Hf3Zr4Pb (Pmm2)

Hf3Zr4Pb was built from Hf3Zr4Sn (Pmm2; itself made from HfZr by substitution) by replacing Sn by Pb.

How was it computed?
PBE: plane-wave DFT (VASP), gave the structure
MACE-MPA-0: machine-learned potential, relaxed for itself
r2SCAN+rVV10: meta-GGA DFT (VASP), at the PBE geometry

Computing times, on virtual CPUs of a shared server
Method | k-points | One run
PBE (VASP) | 12×4×7 | 3.3 min on 4 CPUs
r2SCAN+rVV10 (VASP) | 12×4×7 | 6.3 min on 6 CPUs
MACE-MPA-0 | n/a | under 1 s on 1 CPU
One run is the wall time to compute the 8-atom cell from scratch, at fixed geometry with those k-points, plus any analysis of its bands, orbitals and charges, which differs between methods.

The density of states is a broadened average over interpolated bands, and can be 20% or more from the value at the Fermi level itself.

Where are the atoms?
The crystal is orthorhombic (Pmm2). Its primitive cell in fractional coordinates:
a, b, c = 3.234, 10.269, 5.586 Å; α, β, γ = 90°, 90°, 90°
Zr 0.5 0.7426 0.004
Zr 0.5 0.2574 0.004
Zr 0 0.748 0.4957
Zr 0 0.252 0.4957
Pb 0.5 0 0.6755
Hf 0 0.5 0.1657
Hf 0 0 0.1685
Hf 0.5 0.5 0.6575

What is known of its stability?
At 0 K, MACE-MPA-0 finds no imaginary vibration in a supercell of 64 atoms.

What does the calculation predict?
Method | Formation energy (eV/atom) | Volume per atom (Å³) | Bulk modulus (GPa) | Density of states at E_F (states/eV per atom)
PBE | −0.017 | 23.18 | n/a | 0.97
MACE-MPA-0 | −0.022 | 23.14 | 101 | n/a
r2SCAN+rVV10 | n/a | n/a | n/a | 0.87

It has no band gap in PBE, and the states at the Fermi level are mainly Zr d and Hf d.